Relaxed structures: ZnGaF5

A uniaxial stress strained ZnGaF5 along [100]. Positive strain is tensile. Indices refer to the conventional cell of the ordered crystal (Immm). The atoms and the rest of the lattice relaxed, so that the only stress is the imposed one.

ZnGaF5 (Immm), unstable to distortion according to a learned potential, relaxed in PBEsol (GPAW):
{"group": "Immm", "cell": {"a": 3.759, "b": 6.289, "c": 7.588}, "sites": [["F", "2d", 0, 0.5, 0], ["F", "4h", 0, 0.3041, 0.5], ["F", "4i", 0, 0, 0.2471], ["Ga", "2c", 0, 0, 0.5], ["Zn", "2a", 0, 0, 0]]}

ZnGaF5 (Immm), -3% uniaxial strain along [100], relaxed in HSE06 (VASP):
{"group": "Immm", "cell": {"a": 3.6, "b": 6.399, "c": 7.603}, "sites": [["F", "2d", 0, 0.5, 0], ["F", "4h", 0, 0.2996, 0.5], ["F", "4i", 0, 0, 0.2515], ["Ga", "2c", 0, 0, 0.5], ["Zn", "2a", 0, 0, 0]]}

ZnGaF5 (Immm), -3% uniaxial strain along [100], relaxed in PBEsol (GPAW):
{"group": "Immm", "cell": {"a": 3.647, "b": 6.351, "c": 7.613}, "sites": [["F", "2d", 0, 0.5, 0], ["F", "4h", 0, 0.3035, 0.5], ["F", "4i", 0, 0, 0.248], ["Ga", "2c", 0, 0, 0.5], ["Zn", "2a", 0, 0, 0]]}

ZnGaF5 (Immm), -3% uniaxial strain along [100], relaxed in r2SCAN (VASP):
{"group": "Immm", "cell": {"a": 3.59, "b": 6.328, "c": 7.574}, "sites": [["F", "2d", 0, 0.5, 0], ["F", "4h", 0, 0.3018, 0.5], ["F", "4i", 0, 0, 0.2506], ["Ga", "2c", 0, 0, 0.5], ["Zn", "2a", 0, 0, 0]]}

ZnGaF5 (Immm), -1.5% uniaxial strain along [100], relaxed in HSE06 (VASP):
{"group": "Immm", "cell": {"a": 3.656, "b": 6.364, "c": 7.59}, "sites": [["F", "2d", 0, 0.5, 0], ["F", "4h", 0, 0.2997, 0.5], ["F", "4i", 0, 0, 0.251], ["Ga", "2c", 0, 0, 0.5], ["Zn", "2a", 0, 0, 0]]}

ZnGaF5 (Immm), -1.5% uniaxial strain along [100], relaxed in PBEsol (GPAW):
{"group": "Immm", "cell": {"a": 3.703, "b": 6.32, "c": 7.6}, "sites": [["F", "2d", 0, 0.5, 0], ["F", "4h", 0, 0.3039, 0.5], ["F", "4i", 0, 0, 0.2476], ["Ga", "2c", 0, 0, 0.5], ["Zn", "2a", 0, 0, 0]]}

ZnGaF5 (Immm), -1.5% uniaxial strain along [100], relaxed in r2SCAN (VASP):
{"group": "Immm", "cell": {"a": 3.646, "b": 6.294, "c": 7.561}, "sites": [["F", "2d", 0, 0.5, 0], ["F", "4h", 0, 0.3021, 0.5], ["F", "4i", 0, 0, 0.2502], ["Ga", "2c", 0, 0, 0.5], ["Zn", "2a", 0, 0, 0]]}

ZnGaF5 (Immm), +1.5% uniaxial strain along [100], relaxed in HSE06 (VASP):
{"group": "Immm", "cell": {"a": 3.767, "b": 6.299, "c": 7.566}, "sites": [["F", "2d", 0, 0.5, 0], ["F", "4h", 0, 0.2997, 0.5], ["F", "4i", 0, 0, 0.2501], ["Ga", "2c", 0, 0, 0.5], ["Zn", "2a", 0, 0, 0]]}

ZnGaF5 (Immm), +1.5% uniaxial strain along [100], relaxed in PBEsol (GPAW):
{"group": "Immm", "cell": {"a": 3.816, "b": 6.261, "c": 7.577}, "sites": [["F", "2d", 0, 0.5, 0], ["F", "4h", 0, 0.3043, 0.5], ["F", "4i", 0, 0, 0.2466], ["Ga", "2c", 0, 0, 0.5], ["Zn", "2a", 0, 0, 0]]}

ZnGaF5 (Immm), +1.5% uniaxial strain along [100], relaxed in r2SCAN (VASP):
{"group": "Immm", "cell": {"a": 3.757, "b": 6.231, "c": 7.538}, "sites": [["F", "2d", 0, 0.5, 0], ["F", "4h", 0, 0.3025, 0.5], ["F", "4i", 0, 0, 0.2494], ["Ga", "2c", 0, 0, 0.5], ["Zn", "2a", 0, 0, 0]]}

ZnGaF5 (Immm), +3% uniaxial strain along [100], relaxed in HSE06 (VASP):
{"group": "Immm", "cell": {"a": 3.823, "b": 6.269, "c": 7.555}, "sites": [["F", "2d", 0, 0.5, 0], ["F", "4h", 0, 0.2997, 0.5], ["F", "4i", 0, 0, 0.2496], ["Ga", "2c", 0, 0, 0.5], ["Zn", "2a", 0, 0, 0]]}

ZnGaF5 (Immm), +3% uniaxial strain along [100], relaxed in PBEsol (GPAW):
{"group": "Immm", "cell": {"a": 3.872, "b": 6.234, "c": 7.567}, "sites": [["F", "2d", 0, 0.5, 0], ["F", "4h", 0, 0.3044, 0.5], ["F", "4i", 0, 0, 0.2461], ["Ga", "2c", 0, 0, 0.5], ["Zn", "2a", 0, 0, 0]]}

ZnGaF5 (Immm), +3% uniaxial strain along [100], relaxed in r2SCAN (VASP):
{"group": "Immm", "cell": {"a": 3.812, "b": 6.201, "c": 7.528}, "sites": [["F", "2d", 0, 0.5, 0], ["F", "4h", 0, 0.3026, 0.5], ["F", "4i", 0, 0, 0.2489], ["Ga", "2c", 0, 0, 0.5], ["Zn", "2a", 0, 0, 0]]}

ZnGaF5 (Immm), +3% uniaxial strain along [100], other dimensions held, relaxed in HSE06 (VASP):
{"group": "Immm", "cell": {"a": 3.823, "b": 6.332, "c": 7.578}, "sites": [["F", "2d", 0, 0.5, 0], ["F", "4h", 0, 0.298, 0.5], ["F", "4i", 0, 0, 0.2495], ["Ga", "2c", 0, 0, 0.5], ["Zn", "2a", 0, 0, 0]]}

ZnGaF5 (Immm), +3% uniaxial strain along [100], other dimensions held, relaxed in PBEsol (GPAW):
{"group": "Immm", "cell": {"a": 3.872, "b": 6.289, "c": 7.588}, "sites": [["F", "2d", 0, 0.5, 0], ["F", "4h", 0, 0.3028, 0.5], ["F", "4i", 0, 0, 0.2461], ["Ga", "2c", 0, 0, 0.5], ["Zn", "2a", 0, 0, 0]]}

ZnGaF5 (Immm), +3% uniaxial strain along [100], other dimensions held, relaxed in r2SCAN (VASP):
{"group": "Immm", "cell": {"a": 3.812, "b": 6.262, "c": 7.549}, "sites": [["F", "2d", 0, 0.5, 0], ["F", "4h", 0, 0.3011, 0.5], ["F", "4i", 0, 0, 0.2489], ["Ga", "2c", 0, 0, 0.5], ["Zn", "2a", 0, 0, 0]]}
